Relaxed structures: RuNi2Si6

Films of RuNi2Si6 with (10-10) faces were cut to different thicknesses. Each has the bulk's composition, and bare surfaces. Indices refer to the conventional cell of the ordered crystal (P-3m1). On the cubic axes of the simpler crystal in which Ni and Ru aren't told apart, (10-10) is of the type {211}. The in-plane lattice was held at the bulk's, and all atoms relaxed.

The (10-10) surface of RuNi2Si6 (P-3m1), 6.7 Å film, relaxed in PBEsol (VASP):
18
Lattice="3.8526 0 0 0 9.5224 0 0 0 18.5608" pbc="T T F"
Ni 0 3.265 6.627
Si 0 5.552 6.632
Si 0 0.994 6.656
Si 1.926 2.431 7.524
Si 1.926 6.959 7.499
Ru 1.926 9.366 7.534
Si 0 3.987 8.729
Ni 0 6.32 8.853
Si 0 8.677 8.865
Si 1.926 0.845 9.696
Ni 1.926 3.203 9.708
Si 1.926 5.536 9.832
Ru 0 0.156 11.027
Si 0 7.091 11.037
Si 0 2.564 11.062
Si 1.926 3.97 11.928
Ni 1.926 6.257 11.934
Si 1.926 8.529 11.905

The (10-10) surface of RuNi2Si6 (P-3m1), 10.0 Å film, relaxed in PBEsol (VASP):
27
Lattice="3.8526 0 0 0 9.5224 0 0 0 21.8972" pbc="T T F"
Si 0 0.991 6.609
Si 0 5.514 6.631
Ni 0 3.247 6.652
Ru 1.926 9.373 7.446
Si 1.926 2.425 7.543
Si 1.926 6.948 7.514
Si 0 8.624 8.713
Si 0 3.977 8.752
Ni 0 6.277 8.846
Si 1.926 0.8 9.655
Ni 1.926 3.201 9.789
Si 1.926 5.572 9.893
Ru 0 0 10.949
Si 0 2.404 10.898
Si 0 7.118 10.999
Si 1.926 3.95 12.004
Ni 1.926 6.322 12.108
Si 1.926 8.722 12.242
Ni 0 3.245 13.051
Si 0 5.545 13.145
Si 0 0.898 13.184
Si 1.926 2.574 14.383
Si 1.926 7.098 14.354
Ru 1.926 0.15 14.451
Ni 0 6.275 15.245
Si 0 4.009 15.266
Si 0 8.531 15.288

The (10-10) surface of RuNi2Si6 (P-3m1), 13.3 Å film, relaxed in PBEsol (VASP):
36
Lattice="3.8526 0 0 0 9.5224 0 0 0 25.2337" pbc="T T F"
Si 0 1.024 6.611
Ni 0 3.283 6.68
Si 0 5.552 6.671
Ru 1.926 9.399 7.433
Si 1.926 2.446 7.544
Si 1.926 6.972 7.514
Si 0 8.64 8.68
Si 0 3.989 8.782
Ni 0 6.294 8.896
Si 1.926 0.814 9.642
Ni 1.926 3.197 9.8
Si 1.926 5.554 9.903
Ru 0 0.02 10.906
Si 0 2.421 10.912
Si 0 7.11 11.03
Si 1.926 3.939 12.019
Ni 1.926 6.264 12.115
Si 1.926 8.63 12.066
Ni 0 3.258 13.118
Si 0 0.892 13.168
Si 0 5.584 13.215
Si 1.926 2.412 14.204
Si 1.926 7.101 14.321
Ru 1.926 9.502 14.327
Si 0 3.968 15.331
Ni 0 6.325 15.433
Si 0 8.709 15.592
Ni 1.926 3.228 16.337
Si 1.926 5.534 16.452
Si 1.926 0.882 16.553
Si 0 2.55 17.719
Si 0 7.076 17.69
Ru 0 0.124 17.8
Si 1.926 3.97 18.562
Ni 1.926 6.239 18.553
Si 1.926 8.498 18.622
